Relaxed structures: Fe3CoPtNi7

Biaxial strain was applied to Fe3CoPtNi7 in the (001) plane. Positive strain is tensile. Indices refer to the conventional cell of the ordered crystal (Pmmm). On the tetragonal axes of the simpler crystal in which Fe and Ni aren't told apart, (001) is of the type {001}. The atoms and the rest of the lattice relaxed, so that the only stress is the imposed one.

Fe3CoPtNi7 (Pmmm), spin-polarized, relaxed in HSE06:
{"group": "Pmmm", "cell": {"a": 3.616, "b": 3.619, "c": 10.761}, "sites": [["Co", "1d", 0.5, 0, 0.5], ["Fe", "1a", 0, 0, 0], ["Fe", "2q", 0, 0, 0.3242], ["Ni", "1f", 0.5, 0.5, 0], ["Ni", "2r", 0, 0.5, 0.1603], ["Ni", "2s", 0.5, 0, 0.1618], ["Ni", "2t", 0.5, 0.5, 0.3219], ["Pt", "1g", 0, 0.5, 0.5]]}

Fe3CoPtNi7 (Pmmm), -1% biaxial strain in the (001) plane, spin-polarized, relaxed in PBEsol:
{"group": "Pmmm", "cell": {"a": 3.494, "b": 3.537, "c": 10.657}, "sites": [["Co", "1d", 0.5, 0, 0.5], ["Fe", "1a", 0, 0, 0], ["Fe", "2q", 0, 0, 0.3248], ["Ni", "1f", 0.5, 0.5, 0], ["Ni", "2r", 0, 0.5, 0.1621], ["Ni", "2s", 0.5, 0, 0.162], ["Ni", "2t", 0.5, 0.5, 0.3251], ["Pt", "1g", 0, 0.5, 0.5]]}

Fe3CoPtNi7 (Pmmm), -1% biaxial strain in the (001) plane, spin-polarized, relaxed in HSE06:
{"group": "Pmmm", "cell": {"a": 3.58, "b": 3.583, "c": 10.878}, "sites": [["Co", "1d", 0.5, 0, 0.5], ["Fe", "1a", 0, 0, 0], ["Fe", "2q", 0, 0, 0.3242], ["Ni", "1f", 0.5, 0.5, 0], ["Ni", "2r", 0, 0.5, 0.1605], ["Ni", "2s", 0.5, 0, 0.1616], ["Ni", "2t", 0.5, 0.5, 0.3219], ["Pt", "1g", 0, 0.5, 0.5]]}

Fe3CoPtNi7 (Pmmm), -0.5% biaxial strain in the (001) plane, spin-polarized, relaxed in PBEsol:
{"group": "Pmmm", "cell": {"a": 3.512, "b": 3.554, "c": 10.598}, "sites": [["Co", "1d", 0.5, 0, 0.5], ["Fe", "1a", 0, 0, 0], ["Fe", "2q", 0, 0, 0.3248], ["Ni", "1f", 0.5, 0.5, 0], ["Ni", "2r", 0, 0.5, 0.1621], ["Ni", "2s", 0.5, 0, 0.162], ["Ni", "2t", 0.5, 0.5, 0.3251], ["Pt", "1g", 0, 0.5, 0.5]]}

Fe3CoPtNi7 (Pmmm), -0.5% biaxial strain in the (001) plane, spin-polarized, relaxed in HSE06:
{"group": "Pmmm", "cell": {"a": 3.598, "b": 3.601, "c": 10.822}, "sites": [["Co", "1d", 0.5, 0, 0.5], ["Fe", "1a", 0, 0, 0], ["Fe", "2q", 0, 0, 0.3242], ["Ni", "1f", 0.5, 0.5, 0], ["Ni", "2r", 0, 0.5, 0.1604], ["Ni", "2s", 0.5, 0, 0.1617], ["Ni", "2t", 0.5, 0.5, 0.3219], ["Pt", "1g", 0, 0.5, 0.5]]}

Fe3CoPtNi7 (Pmmm), +0.5% biaxial strain in the (001) plane, spin-polarized, relaxed in PBEsol:
{"group": "Pmmm", "cell": {"a": 3.547, "b": 3.59, "c": 10.474}, "sites": [["Co", "1d", 0.5, 0, 0.5], ["Fe", "1a", 0, 0, 0], ["Fe", "2q", 0, 0, 0.3248], ["Ni", "1f", 0.5, 0.5, 0], ["Ni", "2r", 0, 0.5, 0.1619], ["Ni", "2s", 0.5, 0, 0.1619], ["Ni", "2t", 0.5, 0.5, 0.325], ["Pt", "1g", 0, 0.5, 0.5]]}

Fe3CoPtNi7 (Pmmm), +0.5% biaxial strain in the (001) plane, spin-polarized, relaxed in HSE06:
{"group": "Pmmm", "cell": {"a": 3.634, "b": 3.637, "c": 10.694}, "sites": [["Co", "1d", 0.5, 0, 0.5], ["Fe", "1a", 0, 0, 0], ["Fe", "2q", 0, 0, 0.3243], ["Ni", "1f", 0.5, 0.5, 0], ["Ni", "2r", 0, 0.5, 0.1602], ["Ni", "2s", 0.5, 0, 0.1619], ["Ni", "2t", 0.5, 0.5, 0.3218], ["Pt", "1g", 0, 0.5, 0.5]]}

Fe3CoPtNi7 (Pmmm), +1% biaxial strain in the (001) plane, spin-polarized, relaxed in PBEsol:
{"group": "Pmmm", "cell": {"a": 3.564, "b": 3.608, "c": 10.412}, "sites": [["Co", "1d", 0.5, 0, 0.5], ["Fe", "1a", 0, 0, 0], ["Fe", "2q", 0, 0, 0.3248], ["Ni", "1f", 0.5, 0.5, 0], ["Ni", "2r", 0, 0.5, 0.1618], ["Ni", "2s", 0.5, 0, 0.1618], ["Ni", "2t", 0.5, 0.5, 0.3249], ["Pt", "1g", 0, 0.5, 0.5]]}

Fe3CoPtNi7 (Pmmm), +1% biaxial strain in the (001) plane, spin-polarized, relaxed in HSE06:
{"group": "Pmmm", "cell": {"a": 3.652, "b": 3.655, "c": 10.631}, "sites": [["Co", "1d", 0.5, 0, 0.5], ["Fe", "1a", 0, 0, 0], ["Fe", "2q", 0, 0, 0.3243], ["Ni", "1f", 0.5, 0.5, 0], ["Ni", "2r", 0, 0.5, 0.1601], ["Ni", "2s", 0.5, 0, 0.162], ["Ni", "2t", 0.5, 0.5, 0.3218], ["Pt", "1g", 0, 0.5, 0.5]]}

Fe3CoPtNi7 (Pmmm), +1% biaxial strain in the (001) plane, other dimensions held, spin-polarized, relaxed in PBEsol:
{"group": "Pmmm", "cell": {"a": 3.564, "b": 3.608, "c": 10.537}, "sites": [["Co", "1d", 0.5, 0, 0.5], ["Fe", "1a", 0, 0, 0], ["Fe", "2q", 0, 0, 0.325], ["Ni", "1f", 0.5, 0.5, 0], ["Ni", "2r", 0, 0.5, 0.162], ["Ni", "2s", 0.5, 0, 0.1619], ["Ni", "2t", 0.5, 0.5, 0.3251], ["Pt", "1g", 0, 0.5, 0.5]]}

Fe3CoPtNi7 (Pmmm), +1% biaxial strain in the (001) plane, other dimensions held, spin-polarized, relaxed in HSE06:
{"group": "Pmmm", "cell": {"a": 3.652, "b": 3.655, "c": 10.761}, "sites": [["Co", "1d", 0.5, 0, 0.5], ["Fe", "1a", 0, 0, 0], ["Fe", "2q", 0, 0, 0.3244], ["Ni", "1f", 0.5, 0.5, 0], ["Ni", "2r", 0, 0.5, 0.1601], ["Ni", "2s", 0.5, 0, 0.162], ["Ni", "2t", 0.5, 0.5, 0.3219], ["Pt", "1g", 0, 0.5, 0.5]]}
